Relaxed structures: YAlN2

In YAlN2, every Al atom was replaced by Sc, Ga or In. Each began in the structure of YAlN2, and the atoms and the lattice relaxed within its symmetry.

YGaN2 (P3m1), held on the lattice of YAlN2, relaxed in LDA (VASP):
{"group": "P3m1", "cell": {"a": 3.431, "c": 5.403}, "sites": [["Ga", "1a", 0, 0, 0.996], ["N", "1a", 0, 0, 0.6469], ["N", "1c", "2/3", "1/3", 0.0866], ["Y", "1c", "2/3", "1/3", 0.5069]]}
